Relaxed structures: VSn2PtSe8

In VSn2PtSe8, one Se atom in 16 (next to 1 Pt and 2 Sn) was replaced by N, Cl or Bi. All runs used one cell of 24 atoms, in which the atoms and the lattice relaxed.

VSn2PtSe8 (P2/m), spin-polarized, relaxed in r2SCAN+D3(BJ):
{"group": "P2/m", "cell": {"a": 5.686, "b": 3.735, "c": 13.149, "beta": 90.54}, "sites": [["Pt", "1f", 0, 0.5, 0.5], ["Se", "2m", 0.2387, 0, 0.4256], ["Se", "2m", 0.2542, 0, 0.9248], ["Se", "2n", 0.2633, 0.5, 0.1589], ["Se", "2n", 0.2651, 0.5, 0.6543], ["Sn", "2m", 0.0067, 0, 0.7527], ["V", "1b", 0, 0.5, 0]]}

VSn2PtSe8 (P2/m), spin-polarized, relaxed in rVV10:
{"group": "P2/m", "cell": {"a": 5.649, "b": 3.823, "c": 13.463, "beta": 90.9}, "sites": [["Pt", "1f", 0, 0.5, 0.5], ["Se", "2m", 0.2461, 0, 0.4262], ["Se", "2m", 0.26, 0, 0.9276], ["Se", "2n", 0.2662, 0.5, 0.1548], ["Se", "2n", 0.2757, 0.5, 0.6541], ["Sn", "2m", 0.0108, 0, 0.7526], ["V", "1b", 0, 0.5, 0]]}

N substituting for Se (next to 1 Pt and 2 Sn) in VSn2PtSe8 (P2/m), 1 in 16, spin-polarized, relaxed in r2SCAN+D3(BJ):
24
Lattice="-5.8027 -3.6954 0.0267 5.8027 -3.6954 -0.0267 -0.0675 3.6954 12.8994" pbc="T T T"
Se -4.394 -3.712 1.017
Se 1.408 -3.679 0.99
Se -1.583 -5.543 2.034
Se -1.582 -1.848 1.97
Sn -0.057 -3.682 3.216
Sn -0.057 -0.013 3.216
Se -4.346 -1.848 4.453
Se 1.456 -1.848 4.495
Se -1.402 -3.639 5.574
Se -1.402 -0.057 5.574
Pt -5.829 -1.848 6.476
Pt 0.059 -1.848 6.584
Se 1.416 -3.766 7.456
Se 1.416 0.07 7.456
Se 4.201 -1.848 8.373
N -0.814 -1.848 8.469
Sn -0.192 -3.603 9.613
Sn -0.192 -0.093 9.613
Se 1.344 1.848 10.847
Se 1.424 -1.848 10.895
Se 4.209 0.028 11.832
Se -1.594 -0.028 11.859
V -0.067 1.848 12.837
V -0.102 -1.848 12.87

N substituting for Se (next to 1 Pt and 2 Sn) in VSn2PtSe8 (P2/m), 1 in 16, spin-polarized, relaxed in rVV10:
24
Lattice="-5.7206 -3.7954 -0.0551 5.7206 -3.7954 0.0551 0.1167 3.7954 13.1877" pbc="T T T"
V 0.276 -5.693 0.029
Se -4.178 -3.814 0.95
Se 1.543 -3.776 1.005
Se -1.463 -5.693 2.004
Se -1.455 -1.898 1.97
Sn 0.027 -3.77 3.3
Sn 0.027 -0.026 3.3
Se -4.162 -1.898 4.515
Se 1.576 -1.898 4.642
Se -1.382 -3.738 5.7
Se -1.382 -0.058 5.7
Pt 5.727 -1.898 6.673
Pt 0.091 -1.898 6.754
Se 1.45 -3.871 7.685
Se 1.45 0.076 7.685
N -1.078 -1.898 8.584
Se 4.082 -1.898 8.643
Sn -0.359 -3.559 9.725
Sn -0.359 -0.237 9.725
Se 1.575 -1.898 11.112
Se 1.701 1.898 11.174
Se -1.295 0 12.228
Se 4.426 0 12.283
V 0.282 1.898 12.922

Cl substituting for Se (next to 1 Pt and 2 Sn) in VSn2PtSe8 (P2/m), 1 in 16, spin-polarized, relaxed in r2SCAN+D3(BJ):
24
Lattice="-5.8171 -3.7356 -0.0565 5.8171 -3.7356 0.0565 0.132 3.7356 13.0706" pbc="T T T"
V -0.031 -5.603 0.003
V -0.01 -1.868 0.005
Se -4.37 -3.732 0.933
Se 1.447 -3.739 0.989
Se -1.545 -5.603 2.085
Se -1.51 -1.868 2.069
Sn 0.027 -3.75 3.22
Sn 0.027 0.015 3.22
Se -4.289 -1.868 4.443
Se 1.514 -1.868 4.552
Se -1.324 -3.727 5.571
Se -1.324 -0.009 5.571
Pt 0.054 -1.868 6.514
Pt 5.865 -1.868 6.597
Se 1.421 -3.734 7.506
Se 1.421 -0.001 7.506
Cl -1.394 -1.868 8.545
Se 4.413 -1.868 8.638
Sn 0.184 -3.819 9.883
Sn 0.184 0.083 9.883
Se 1.607 -1.868 10.951
Se 1.736 1.868 11.011
Se -1.325 -0.001 12.041
Se 4.492 0.001 12.097

Cl substituting for Se (next to 1 Pt and 2 Sn) in VSn2PtSe8 (P2/m), 1 in 16, spin-polarized, relaxed in rVV10:
24
Lattice="-5.7217 -3.8154 -0.0916 5.7217 -3.8154 0.0916 0.2052 3.8154 13.4273" pbc="T T T"
V -0.032 -5.723 0.018
Se -4.257 -3.81 0.882
Se 1.464 -3.821 0.974
Se -1.542 -5.723 2.103
Se -1.503 -1.908 2.076
Sn 0.078 -3.832 3.309
Sn 0.078 0.017 3.309
Se -4.105 -1.908 4.547
Se 1.607 -1.908 4.68
Se -1.311 -3.803 5.724
Se -1.311 -0.013 5.724
Pt 0.104 -1.908 6.683
Pt 5.81 -1.908 6.813
Se 1.497 -3.811 7.706
Se 1.497 -0.005 7.706
Cl -1.403 -1.908 8.755
Se 4.303 -1.908 8.886
Sn 0.217 -3.897 10.151
Sn 0.217 0.081 10.151
Se 1.671 -1.908 11.314
Se 1.786 1.908 11.361
Se -1.283 -0.002 12.415
Se 4.439 0.002 12.506
V 0.167 1.908 13.424

Bi substituting for Se (next to 1 Pt and 2 Sn) in VSn2PtSe8 (P2/m), 1 in 16, spin-polarized, relaxed in r2SCAN+D3(BJ):
24
Lattice="-5.744 -3.7108 0.001 5.744 -3.7108 -0.001 -0.0147 3.7108 13.3246" pbc="T T T"
V 0.029 -5.566 0.015
V 0.037 -1.855 0.066
Se -4.233 -3.7 1.011
Se 1.511 -3.722 1.01
Se -1.427 -5.566 2.126
Se -1.45 -1.855 2.163
Sn 0.125 -3.708 3.264
Sn 0.125 -0.003 3.264
Se 1.614 -1.855 4.528
Se -4.233 -1.855 4.684
Se -1.366 -3.72 5.592
Se -1.366 0.009 5.592
Pt 0.002 -1.855 6.557
Pt 5.683 -1.855 6.668
Se 1.257 -3.719 7.72
Se 1.257 0.008 7.72
Bi -1.94 -1.855 8.457
Se 4.149 -1.855 8.661
Sn -0.033 -3.731 10.16
Sn -0.033 0.021 10.16
Se 1.518 -1.855 11.203
Se 1.53 1.855 11.182
Se -1.459 0.009 12.383
Se 4.285 -0.009 12.382

Bi substituting for Se (next to 1 Pt and 2 Sn) in VSn2PtSe8 (P2/m), 1 in 16, spin-polarized, relaxed in rVV10:
24
Lattice="-5.7363 -3.781 -0.0638 5.7363 -3.781 0.0638 0.1358 3.781 13.7341" pbc="T T T"
V 0.076 -1.891 0.169
Se -4.24 -3.769 0.93
Se 1.496 -3.793 0.994
Se -1.409 -5.672 2.102
Se -1.449 -1.891 2.165
Sn 0.196 -3.771 3.392
Sn 0.196 -0.01 3.392
Se -4.106 -1.891 4.747
Se 1.736 -1.891 4.676
Se -1.324 -3.785 5.766
Se -1.324 0.004 5.766
Pt 0.081 -1.891 6.775
Pt 5.762 -1.891 6.903
Se 1.426 -3.793 7.896
Se 1.426 0.012 7.896
Bi -1.853 -1.891 8.782
Se 4.187 -1.891 8.949
Sn 0.105 -3.778 10.422
Sn 0.105 -0.003 10.422
Se 1.633 1.891 11.614
Se 1.648 -1.891 11.726
Se -1.346 0.009 12.831
Se 4.39 -0.009 12.895
V -0.044 -1.891 13.662
